Relaxed structures: Pb2SbTaO6

In Pb2SbTaO6, every Sb atom was replaced by As or Bi. Each began in the structure of Pb2SbTaO6, and the atoms and the lattice relaxed within its symmetry.

Pb2AsTaO6 (Pmm2), held on the lattice of Pb2SbTaO6, relaxed in rev-vdW-DF2 (VASP):
{"group": "Pmm2", "cell": {"a": 3.961, "b": 8.037, "c": 5.112}, "sites": [["As", "1d", 0.5, 0.5, 0.3919], ["O", "1a", 0, 0, 0.4867], ["O", "1b", 0, 0.5, 0.5364], ["O", "1c", 0.5, 0, 0.044], ["O", "1d", 0.5, 0.5, 0.0418], ["O", "2h", 0.5, 0.2279, 0.5353], ["Pb", "2g", 0, 0.268, 0.8239], ["Ta", "1c", 0.5, 0, 0.4004]]}
